Relaxed structures: LiH2N

One point defect at a time was put into LiH2N: H vacancy (site 1 of 2); H interstitial. The perfect cell has 64 atoms. Its lattice was held, and the atoms relaxed.

LiH2N (I-4), relaxed in PBEsol:
{"group": "I-4", "cell": {"a": 4.906, "c": 10.237}, "sites": [["H", "8g", 0.0761, 0.8314, 0.3742], ["H", "8g", 0.1061, 0.2303, 0.1923], ["Li", "2a", 0, 0, 0], ["Li", "2d", 0, 0.5, 0.75], ["Li", "4f", 0, 0.5, 0.5077], ["N", "8g", 0.2335, 0.755, 0.8834]]}

A neutral H vacancy (site 1 of 2) in LiH2N (I-4), 64-atom cell, spin-polarized, relaxed in PBEsol:
63
Lattice="4.9063 -4.9063 0 -4.9063 -4.9063 0 0 -4.9063 -10.2369" pbc="T T T"
Li 2.478 -9.913 -10.189
Li -4.889 -9.816 -10.213
Li -2.419 -9.697 -10.193
N -1.2 -10.917 -9.081
N 1.206 -8.718 -9.117
H -1.671 -11.825 -8.964
N -3.712 -8.639 -9.027
H 1.661 -7.797 -9.042
N -1.173 -6.083 -9.02
H -3.323 -7.688 -8.945
H -1.618 -7.008 -8.93
H 0.515 -8.695 -8.35
H -0.52 -10.914 -8.304
H -0.484 -6.085 -8.253
H -4.376 -8.678 -8.237
Li -2.449 -9.788 -7.692
Li 2.469 -9.818 -7.683
H 1.326 -11.732 -7.08
H -1.337 -7.86 -7.077
H 3.602 -7.867 -7.095
H 1.337 -6.842 -7.089
H 0.389 -10.61 -6.408
H -0.377 -8.961 -6.403
H 0.376 -5.735 -6.425
H -0.377 -4.074 -6.397
N 1.316 -11.048 -6.307
N -1.314 -8.544 -6.304
N 3.6 -8.545 -6.316
N 1.313 -6.151 -6.322
Li -2.464 -9.803 -5.198
Li 2.471 -9.797 -5.178
Li -2.457 -7.344 -5.11
Li 2.455 -7.348 -5.114
Li -0.01 -7.341 -5.027
Li 0.002 -2.432 -5.045
H -0.824 -10.155 -3.856
N 1.248 -8.485 -3.923
N -1.271 -6.214 -3.897
N 3.664 -6.187 -3.934
N 1.243 -3.587 -3.918
H 0.862 -9.432 -3.797
H 0.785 -4.503 -3.815
H -0.846 -5.295 -3.708
H 1.865 -8.378 -3.102
H -1.97 -6.286 -3.14
H 3.028 -6.222 -3.122
H 1.922 -3.589 -3.14
Li 0.019 -2.4 -2.565
Li -0.043 -7.379 -2.537
H -1.507 -4.112 -2.068
H -1.14 -9.324 -1.959
H 1.35 -5.638 -1.996
H -3.731 -5.403 -1.969
H -2.107 -8.239 -1.262
N -1.163 -8.645 -1.182
H 2.045 -6.859 -1.175
H -2.803 -6.502 -1.241
N 1.211 -6.245 -1.174
N -3.737 -6.072 -1.183
N -1.082 -3.648 -1.243
Li -0.032 -7.397 -0.067
Li 0.042 -4.98 -0.079
Li -0.013 -2.435 -0.107

A neutral H interstitial in LiH2N (I-4), 64-atom cell, relaxed in PBEsol:
65
Lattice="4.9063 -4.9063 0 -4.9063 -4.9063 0 0 -4.9063 -10.2369" pbc="T T T"
Li 0.022 -4.97 -10.193
Li -2.431 -9.857 -10.147
Li 0.021 -9.875 -10.115
Li 2.472 -9.819 -10.132
Li -0.065 -7.425 -10.12
H -3.22 -7.784 -9.058
N -1.214 -11.013 -8.974
N -3.684 -8.704 -9.043
N 1.191 -8.707 -8.952
N -1.21 -6.045 -8.971
H -1.655 -11.944 -8.937
H 1.633 -7.776 -8.934
H -1.674 -6.945 -8.777
H -0.54 -11.051 -8.191
H -4.317 -8.628 -8.232
H -0.489 -6 -8.232
H 0.568 -8.682 -8.129
Li -2.47 -9.851 -7.757
Li 2.448 -9.816 -7.652
H 3.616 -7.96 -7.151
H 1.352 -6.852 -7.165
H 1.36 -11.7 -7.133
H -1.403 -7.873 -7.048
H 0.224 -5.947 -6.473
H -0.47 -4.25 -6.451
H 0.427 -10.599 -6.41
H -0.529 -9.065 -6.405
N 1.22 -6.197 -6.378
N 1.326 -11.09 -6.298
N -1.424 -8.57 -6.284
N 3.603 -8.566 -6.314
Li 2.025 -4.71 -5.442
Li 2.421 -7.367 -5.23
Li 0.046 -2.558 -5.2
Li 2.434 -9.783 -5.138
Li -2.433 -7.28 -5.09
Li -0.004 -7.399 -5
H -1.129 -9.891 -4.384
N 3.67 -5.98 -4.098
N 1.331 -8.419 -3.908
N -1.239 -6.221 -3.911
N 1.208 -3.582 -3.912
H -0.785 -5.299 -3.827
H 0.855 -4.529 -3.674
H -0.331 -11.04 -3.589
H 0.931 -9.327 -3.612
H -2.838 -8.431 -3.333
H 2.976 -5.964 -3.321
H 2.04 -8.259 -3.17
H -1.911 -6.209 -3.124
Li 0.03 -7.35 -2.508
Li 0.333 -2.864 -2.184
H -0.931 -9.37 -1.91
H -3.689 -5.701 -1.868
H 1.104 -5.463 -1.898
H -1.189 -4.516 -1.862
H -2.02 -8.304 -1.422
H -1.942 -3.235 -1.258
N -1.088 -8.664 -1.169
H 2.063 -6.563 -1.243
N 1.139 -6.124 -1.103
N -1.102 -3.815 -1.108
H -2.759 -6.7 -1.007
N -3.71 -6.294 -1.018
Li -0.01 -7.409 -0.035
